Relaxed structures: PtAu4

Biaxial strain was applied to PtAu4 in the (100) plane. Positive strain is tensile. Indices refer to the conventional cell of the ordered crystal (I4/m). On the cubic axes of the simpler crystal in which Pt and Au aren't told apart, (100) is of the type {310}. The atoms and the rest of the lattice relaxed, so that the only stress is the imposed one.

PtAu4 (I4/m), relaxed in vdW-DF3-opt2 (Quantum ESPRESSO):
{"group": "I4/m", "cell": {"a": 6.434, "c": 4.099}, "sites": [["Au", "8h", 0.1013, 0.7016, 0.5], ["Pt", "2a", 0, 0, 0]]}

PtAu4 (I4/m), relaxed in LDA (VASP):
{"group": "I4/m", "cell": {"a": 6.343, "c": 4.038}, "sites": [["Au", "8h", 0.1012, 0.7014, 0.5], ["Pt", "2a", 0, 0, 0]]}

PtAu4 (I4/m), relaxed in r2SCAN+SOC (our DFT code):
{"group": "I4/m", "cell": {"a": 6.422, "c": 4.094}, "sites": [["Au", "8h", 0.1015, 0.7017, 0.5], ["Pt", "2a", 0, 0, 0]]}

PtAu4 (I4/m), relaxed in HSE06 (our DFT code):
{"group": "I4/m", "cell": {"a": 6.445, "c": 4.097}, "sites": [["Au", "8h", 0.1012, 0.7019, 0.5], ["Pt", "2a", 0, 0, 0]]}

PtAu4 (I4/m), -1.5% biaxial strain in the (100) plane, relaxed in r2SCAN (our DFT code):
{"group": "C2/m", "cell": {"a": 9.109, "b": 4.044, "c": 6.341, "beta": 133.61}, "sites": [["Au", "4i", 0.1012, 0.5, 0.8028], ["Au", "4i", 0.2019, 0, 0.6007], ["Pt", "2a", 0, 0, 0]]}

PtAu4 (I4/m), -1.5% biaxial strain in the (100) plane, relaxed in PBEsol (our DFT code):
{"group": "C2/m", "cell": {"a": 9.026, "b": 4.002, "c": 6.288, "beta": 133.62}, "sites": [["Au", "4i", 0.1011, 0.5, 0.8023], ["Au", "4i", 0.2017, 0, 0.6006], ["Pt", "2a", 0, 0, 0]]}

PtAu4 (I4/m), -1.5% biaxial strain in the (100) plane, relaxed in HSE06 (our DFT code):
{"group": "C2/m", "cell": {"a": 9.097, "b": 4.035, "c": 6.348, "beta": 133.61}, "sites": [["Au", "4i", 0.101, 0.5, 0.8027], ["Au", "4i", 0.2021, 0, 0.6012], ["Pt", "2a", 0, 0, 0]]}

PtAu4 (I4/m), -0.75% biaxial strain in the (100) plane, relaxed in r2SCAN (our DFT code):
{"group": "C2/m", "cell": {"a": 9.098, "b": 4.075, "c": 6.389, "beta": 134.26}, "sites": [["Au", "4i", 0.1013, 0.5, 0.8031], ["Au", "4i", 0.2018, 0, 0.6005], ["Pt", "2a", 0, 0, 0]]}

PtAu4 (I4/m), -0.75% biaxial strain in the (100) plane, relaxed in PBEsol (our DFT code):
{"group": "C2/m", "cell": {"a": 9.019, "b": 4.033, "c": 6.335, "beta": 134.27}, "sites": [["Au", "4i", 0.1012, 0.5, 0.8026], ["Au", "4i", 0.2016, 0, 0.6004], ["Pt", "2a", 0, 0, 0]]}

PtAu4 (I4/m), -0.75% biaxial strain in the (100) plane, relaxed in HSE06 (our DFT code):
{"group": "C2/m", "cell": {"a": 9.101, "b": 4.066, "c": 6.396, "beta": 134.29}, "sites": [["Au", "4i", 0.1011, 0.5, 0.8029], ["Au", "4i", 0.2021, 0, 0.601], ["Pt", "2a", 0, 0, 0]]}

PtAu4 (I4/m), +0.75% biaxial strain in the (100) plane, relaxed in r2SCAN (our DFT code):
{"group": "C2/m", "cell": {"a": 9.046, "b": 4.137, "c": 6.36, "beta": 134.2}, "sites": [["Au", "4i", 0.1016, 0.5, 0.8033], ["Au", "4i", 0.2017, 0, 0.6002], ["Pt", "2a", 0, 0, 0]]}

PtAu4 (I4/m), +0.75% biaxial strain in the (100) plane, relaxed in PBEsol (our DFT code):
{"group": "C2/m", "cell": {"a": 8.973, "b": 4.094, "c": 6.308, "beta": 134.21}, "sites": [["Au", "4i", 0.1013, 0.5, 0.8027], ["Au", "4i", 0.2015, 0, 0.6002], ["Pt", "2a", 0, 0, 0]]}

PtAu4 (I4/m), +0.75% biaxial strain in the (100) plane, relaxed in HSE06 (our DFT code):
{"group": "C2/m", "cell": {"a": 9.069, "b": 4.128, "c": 6.374, "beta": 134.28}, "sites": [["Au", "4i", 0.1013, 0.5, 0.8031], ["Au", "4i", 0.2021, 0, 0.6008], ["Pt", "2a", 0, 0, 0]]}

PtAu4 (I4/m), +1.5% biaxial strain in the (100) plane, relaxed in r2SCAN (our DFT code):
{"group": "C2/m", "cell": {"a": 8.982, "b": 4.168, "c": 6.283, "beta": 133.33}, "sites": [["Au", "4i", 0.1017, 0.5, 0.8034], ["Au", "4i", 0.2017, 0, 0.6001], ["Pt", "2a", 0, 0, 0]]}

PtAu4 (I4/m), +1.5% biaxial strain in the (100) plane, relaxed in PBEsol (our DFT code):
{"group": "C2/m", "cell": {"a": 8.908, "b": 4.124, "c": 6.232, "beta": 133.34}, "sites": [["Au", "4i", 0.1014, 0.5, 0.8027], ["Au", "4i", 0.2016, 0, 0.6003], ["Pt", "2a", 0, 0, 0]]}

PtAu4 (I4/m), +1.5% biaxial strain in the (100) plane, relaxed in vdW-DF3-opt2 (Quantum ESPRESSO):
{"group": "C2/m", "cell": {"a": 8.974, "b": 4.161, "c": 6.28, "beta": 133.32}, "sites": [["Au", "4i", 0.1014, 0.5, 0.8029], ["Au", "4i", 0.2016, 0, 0.6002], ["Pt", "2a", 0, 0, 0]]}

PtAu4 (I4/m), +1.5% biaxial strain in the (100) plane, relaxed in LDA (VASP):
{"group": "C2/m", "cell": {"a": 8.851, "b": 4.098, "c": 6.192, "beta": 133.34}, "sites": [["Au", "4i", 0.1012, 0.5, 0.8025], ["Au", "4i", 0.2015, 0, 0.6004], ["Pt", "2a", 0, 0, 0]]}

PtAu4 (I4/m), +1.5% biaxial strain in the (100) plane, relaxed in r2SCAN+SOC (our DFT code):
{"group": "C2/m", "cell": {"a": 8.959, "b": 4.156, "c": 6.268, "beta": 133.32}, "sites": [["Au", "4i", 0.1018, 0.5, 0.8033], ["Au", "4i", 0.2017, 0, 0.6001], ["Pt", "2a", 0, 0, 0]]}

PtAu4 (I4/m), +1.5% biaxial strain in the (100) plane, relaxed in HSE06 (our DFT code):
{"group": "C2/m", "cell": {"a": 9.009, "b": 4.158, "c": 6.297, "beta": 133.45}, "sites": [["Au", "4i", 0.1014, 0.5, 0.8033], ["Au", "4i", 0.202, 0, 0.6006], ["Pt", "2a", 0, 0, 0]]}

PtAu4 (I4/m), +1.5% biaxial strain in the (100) plane, other dimensions held, relaxed in r2SCAN (our DFT code):
{"group": "C2/m", "cell": {"a": 9.172, "b": 4.168, "c": 6.437, "beta": 134.57}, "sites": [["Au", "4i", 0.1018, 0.5, 0.3999], ["Au", "4i", 0.2021, 0, 0.804], ["Pt", "2a", 0, 0, 0]]}

PtAu4 (I4/m), +1.5% biaxial strain in the (100) plane, other dimensions held, relaxed in PBEsol (our DFT code):
{"group": "C2/m", "cell": {"a": 9.095, "b": 4.124, "c": 6.383, "beta": 134.57}, "sites": [["Au", "4i", 0.1015, 0.5, 0.3999], ["Au", "4i", 0.2018, 0, 0.8034], ["Pt", "2a", 0, 0, 0]]}

PtAu4 (I4/m), +1.5% biaxial strain in the (100) plane, other dimensions held, relaxed in HSE06 (our DFT code):
{"group": "C2/m", "cell": {"a": 9.183, "b": 4.158, "c": 6.445, "beta": 134.57}, "sites": [["Au", "4i", 0.1015, 0.5, 0.3994], ["Au", "4i", 0.2024, 0, 0.804], ["Pt", "2a", 0, 0, 0]]}
